Relaxed structures: LiLaSn2

The amount of Lu in LiLaSn2 was varied, by putting it in place of one La atom in cells of 32 and 16 atoms. In each cell the atoms and the lattice relaxed.

LiLaSn2 (Cmcm), relaxed in HSE06:
{"group": "Cmcm", "cell": {"a": 4.597, "b": 19.227, "c": 4.522}, "sites": [["La", "4c", 0, 0.3928, 0.25], ["Li", "4c", 0, 0.1757, 0.25], ["Sn", "4c", 0, 0.0435, 0.25], ["Sn", "4c", 0, 0.2505, 0.75]]}

LiLaSn2 (Cmcm), relaxed in HSEsol:
{"group": "Cmcm", "cell": {"a": 4.539, "b": 19.067, "c": 4.481}, "sites": [["La", "4c", 0, 0.393, 0.75], ["Li", "4c", 0, 0.1754, 0.75], ["Sn", "4c", 0, 0.0434, 0.75], ["Sn", "4c", 0, 0.2504, 0.25]]}

Lu substituting for La in LiLaSn2 (Cmcm), 12.5% Lu, relaxed in r2SCAN:
32
Lattice="-9.1899 0 0.0006 4.5956 0 -9.0537 2.2972 -9.5978 4.5265" pbc="T T T"
Lu 2.298 -2.168 -7.922
La -2.297 -2.049 -7.922
Sn -2.293 -4.782 -5.653
Sn 2.295 -4.783 -5.691
Li -4.61 -3.378 -5.681
Li 0.017 -3.369 -5.673
Sn -4.657 -0.857 -5.701
Sn 0.059 -0.847 -5.693
Sn -2.316 -8.74 -3.394
Sn 2.316 -8.74 -3.396
Li -2.303 -6.191 -3.379
Li 2.304 -6.191 -3.411
Sn -4.595 -4.771 -3.395
Sn 0 -4.783 -3.395
La -2.298 -2.053 -3.406
La 2.298 -2.053 -3.384
La 0 -7.552 -1.143
La -4.596 -7.528 -1.125
Sn -2.294 -4.783 -1.099
Sn 2.293 -4.782 -1.137
Li -4.579 -3.378 -1.108
Li -0.017 -3.369 -1.117
Sn -4.533 -0.857 -1.088
Sn -0.058 -0.847 -1.097
Sn -2.298 -8.806 1.132
Sn 2.297 -8.777 1.132
Li -2.298 -6.264 1.132
Li 2.297 -6.207 1.132
Sn -4.566 -4.79 1.139
Sn -0.029 -4.79 1.125
La -4.596 -7.552 3.407
La 0 -7.528 3.389

Lu substituting for La in LiLaSn2 (Cmcm), 12.5% Lu, relaxed in PBEsol:
32
Lattice="-8.9875 0 0.0014 4.4951 0 -9.0078 2.2462 -9.493 4.5032" pbc="T T T"
Lu 2.248 -2.089 -7.882
La -2.246 -2.019 -7.881
Sn 2.245 -4.748 -5.65
Li -4.511 -3.333 -5.65
Sn -4.555 -0.845 -5.666
Sn 0.059 -0.838 -5.659
Sn -2.243 -4.737 -5.631
Li 0.02 -3.326 -5.645
Sn -2.269 -8.65 -3.378
Sn 2.27 -8.65 -3.378
Li -2.252 -6.138 -3.374
Li 2.253 -6.138 -3.381
Sn -4.493 -4.714 -3.377
Sn 0.001 -4.724 -3.378
La -2.247 -2.025 -3.397
La 2.248 -2.025 -3.358
La -4.493 -7.452 -1.116
La -0.001 -7.48 -1.135
Sn -2.244 -4.748 -1.105
Sn 2.244 -4.737 -1.125
Li -4.475 -3.333 -1.104
Li -0.019 -3.326 -1.11
Sn -4.432 -0.845 -1.088
Sn -0.058 -0.838 -1.097
Sn -2.247 -8.705 1.126
Sn 2.247 -8.683 1.126
Li -2.247 -6.198 1.126
Li 2.247 -6.155 1.126
Sn -4.47 -4.729 1.131
Sn -0.024 -4.729 1.121
La -4.493 -7.48 3.388
La -0.001 -7.452 3.369

Lu substituting for La in LiLaSn2 (Cmcm), 12.5% Lu, relaxed in HSE06:
32
Lattice="-9.1399 0 0.0016 4.5715 0 -9.0122 2.2842 -9.5868 4.5053" pbc="T T T"
Lu 2.286 -2.139 -7.885
La -2.284 -2.048 -7.885
Sn 2.283 -4.78 -5.658
Li -4.584 -3.365 -5.652
Sn -4.624 -0.854 -5.669
Sn 0.054 -0.847 -5.663
Sn -2.28 -4.778 -5.63
Li 0.016 -3.358 -5.646
Sn -2.302 -8.731 -3.379
Sn 2.303 -8.731 -3.38
Li -2.289 -6.198 -3.369
Li 2.29 -6.198 -3.39
Sn -4.569 -4.77 -3.379
Sn 0.001 -4.779 -3.379
La -2.285 -2.051 -3.391
La 2.286 -2.051 -3.368
La -4.569 -7.521 -1.119
La 0 -7.542 -1.137
Sn -2.282 -4.78 -1.101
Sn 2.282 -4.778 -1.129
Li -4.555 -3.365 -1.105
Li -0.015 -3.358 -1.113
Sn -4.514 -0.854 -1.088
Sn -0.053 -0.847 -1.096
Sn -2.285 -8.789 1.127
Sn 2.285 -8.767 1.126
Li -2.285 -6.26 1.127
Li 2.285 -6.216 1.126
Sn -4.546 -4.786 1.133
Sn -0.024 -4.786 1.121
La -4.57 -7.542 3.39
La -0.001 -7.521 3.373

Lu substituting for La in LiLaSn2 (Cmcm), 12.5% Lu, relaxed in HSEsol:
32
Lattice="-9.0301 0 0.0022 4.5173 0 -8.9299 2.2564 -9.5052 4.4638" pbc="T T T"
Lu 2.259 -2.112 -7.813
La -2.256 -2.028 -7.812
Sn -2.253 -4.738 -5.579
Sn 2.256 -4.74 -5.605
Li -4.529 -3.332 -5.6
Li 0.017 -3.325 -5.595
Sn -4.57 -0.845 -5.616
Sn 0.055 -0.838 -5.61
Li 2.263 -6.15 -3.358
La -2.257 -2.032 -3.361
Sn -2.275 -8.66 -3.348
Sn 2.277 -8.66 -3.349
Li -2.261 -6.15 -3.338
Sn -4.514 -4.729 -3.347
Sn 0.001 -4.739 -3.348
La 2.259 -2.032 -3.336
La -4.514 -7.458 -1.108
La 0 -7.481 -1.126
Sn -2.255 -4.74 -1.091
Sn 2.254 -4.738 -1.118
Li -4.5 -3.332 -1.094
Li -0.015 -3.325 -1.102
Sn -4.459 -0.845 -1.078
Sn -0.053 -0.838 -1.086
Sn -2.258 -8.716 1.117
Sn 2.257 -8.696 1.116
Li -2.258 -6.21 1.117
Li 2.257 -6.168 1.116
Sn -4.492 -4.745 1.122
Sn -0.023 -4.745 1.111
La -0.001 -7.458 3.341
La -4.515 -7.481 3.36

Lu substituting for La in LiLaSn2 (Cmcm), 25% Lu, relaxed in r2SCAN (doubtful):
16
Lattice="-4.6049 -0.046 -4.5003 4.6049 0.046 -4.5003 -2.402 -9.5715 0" pbc="T T T"
Sn -2.203 -8.729 -7.875
Li -2.477 -6.205 -7.875
Sn -0.183 -4.742 -7.875
Sn -0.213 -0.859 -5.665
La -4.63 -7.558 -5.627
La -0.025 -7.512 -5.623
Sn -2.231 -4.756 -5.643
Li 0.095 -3.35 -5.622
Sn -2.204 -8.8 -3.375
Li -2.477 -6.207 -3.375
Sn -0.144 -4.752 -3.375
La -2.372 -2.057 -3.375
Lu 2.199 -2.08 -3.375
Sn -2.231 -4.756 -1.108
Li 0.095 -3.35 -1.128
Sn -0.213 -0.859 -1.085

Lu substituting for La in LiLaSn2 (Cmcm), 25% Lu, relaxed in PBEsol (doubtful: this method may have relaxed the cell to another structure than the given one):
16
Lattice="-4.4158 -0.0007 -4.4983 4.4158 0.0007 -4.4983 -2.2095 -9.5444 0" pbc="T T T"
Sn -2.218 -8.754 -7.872
Li -2.215 -6.25 -7.872
Sn -0.035 -4.729 -7.872
La -4.419 -7.535 -5.619
La -0.003 -7.535 -5.626
Sn -2.204 -4.762 -5.644
Sn 2.211 -4.761 -5.602
Li 0.004 -3.315 -5.622
Sn 0.004 -0.854 -5.612
Sn -2.206 -8.719 -3.374
Li -2.213 -6.191 -3.374
Sn 0.023 -4.731 -3.374
La -2.208 -2.023 -3.374
Lu 2.212 -2.026 -3.374
Li 0.004 -3.315 -1.126
Sn 0.004 -0.854 -1.136

Lu substituting for La in LiLaSn2 (Cmcm), 25% Lu, relaxed in HSE06 (doubtful: the cells may differ in a second way, such as a distortion that only some of them made, so their differences needn't come from the stated change):
16
Lattice="-4.5785 -0.0375 -4.4841 4.5785 0.0375 -4.4841 -2.3708 -9.5564 0" pbc="T T T"
Sn -2.198 -8.718 -7.847
Li -2.446 -6.205 -7.847
Sn -0.164 -4.74 -7.847
La -4.598 -7.543 -5.607
La -0.02 -7.505 -5.604
Sn -2.217 -4.752 -5.621
Li 0.095 -3.342 -5.601
Sn -0.182 -0.858 -5.636
Sn -2.205 -8.769 -3.363
Li -2.45 -6.201 -3.363
Sn -0.13 -4.753 -3.363
La -2.348 -2.052 -3.363
Lu 2.203 -2.062 -3.363
Sn -2.217 -4.752 -1.105
Li 0.095 -3.342 -1.125
Sn -0.182 -0.858 -1.09

Lu substituting for La in LiLaSn2 (Cmcm), 25% Lu, relaxed in HSEsol (doubtful: the cells may differ in a second way, such as a distortion that only some of them made, so their differences needn't come from the stated change):
16
Lattice="-4.5083 -0.0307 -4.4491 4.5083 0.0307 -4.4491 -2.3208 -9.4803 0" pbc="T T T"
Sn -2.169 -8.657 -7.786
Li -2.388 -6.166 -7.786
Sn -0.143 -4.7 -7.786
La -4.522 -7.48 -5.563
La -0.014 -7.45 -5.56
Sn -2.191 -4.717 -5.577
Li 0.083 -3.309 -5.558
Sn -0.162 -0.848 -5.587
Sn -2.172 -8.7 -3.337
Li -2.391 -6.157 -3.337
Sn -0.106 -4.711 -3.337
La -2.304 -2.032 -3.337
Lu 2.181 -2.039 -3.337
Sn -2.191 -4.717 -1.096
Li 0.083 -3.309 -1.116
Sn -0.162 -0.848 -1.087
